Relaxed structures: WSi2

Films of WSi2 with (001) faces were cut to different thicknesses. Each has the bulk's composition, and bare surfaces. The in-plane lattice was held at the bulk's, and all atoms relaxed.

The (001) surface of WSi2 (I4/mmm), 7.8 Å film, relaxed in PBE (VASP):
6
Lattice="3.2292 0 0 0 3.2292 0 0 0 19.4894" pbc="T T F"
Si 0 0 6.542
W 1.615 1.615 7.817
Si 0 0 9.106
Si 1.615 1.615 10.384
W 0 0 11.673
Si 1.615 1.615 12.947

The (001) surface of WSi2 (I4/mmm), 11.7 Å film, relaxed in PBE (VASP):
9
Lattice="3.2292 0 0 0 3.2292 0 0 0 23.3893" pbc="T T F"
Si 0 0 6.521
W 1.615 1.615 7.788
Si 0 0 9.068
Si 1.615 1.615 10.377
W 0 0 11.695
Si 1.615 1.615 13.012
Si 0 0 14.322
W 1.615 1.615 15.601
Si 0 0 16.869

The (001) surface of WSi2 (I4/mmm), 15.6 Å film, relaxed in PBE (VASP):
12
Lattice="3.2292 0 0 0 3.2292 0 0 0 27.2892" pbc="T T F"
Si 0 0 6.502
W 1.615 1.615 7.774
Si 0 0 9.049
Si 1.615 1.615 10.353
W 0 0 11.674
Si 1.615 1.615 12.972
Si 0 0 14.317
W 1.615 1.615 15.615
Si 0 0 16.936
Si 1.615 1.615 18.24
W 0 0 19.515
Si 1.615 1.615 20.787
